Relaxed structures: CoFe

In CoFe, one Fe atom in 16 was replaced by Be or Rh. All runs used one cell of 32 atoms, in which the atoms and the lattice relaxed.

Be substituting for Fe in CoFe (Pm-3m), 1 in 16, spin-polarized, relaxed in PBEsol (VASP):
{"group": "Fm-3m", "cell": {"a": 11.146}, "sites": [["Be", "4a", 0, 0, 0], ["Co", "32f", 0.1238, 0.1238, 0.1238], ["Co", "32f", 0.1249, 0.1249, 0.3751], ["Fe", "4b", 0, 0, 0.5], ["Fe", "8c", 0.25, 0.25, 0.25], ["Fe", "24d", 0, 0.25, 0.25], ["Fe", "24e", 0, 0, 0.2481]]}

Rh substituting for Fe in CoFe (Pm-3m), 1 in 16, spin-polarized, relaxed in PBEsol (VASP):
{"group": "Fm-3m", "cell": {"a": 11.22}, "sites": [["Co", "32f", 0.1242, 0.1242, 0.3758], ["Co", "32f", 0.1291, 0.1291, 0.1291], ["Fe", "4b", 0, 0, 0.5], ["Fe", "8c", 0.25, 0.25, 0.25], ["Fe", "24d", 0, 0.25, 0.25], ["Fe", "24e", 0, 0, 0.2465], ["Rh", "4a", 0, 0, 0]]}
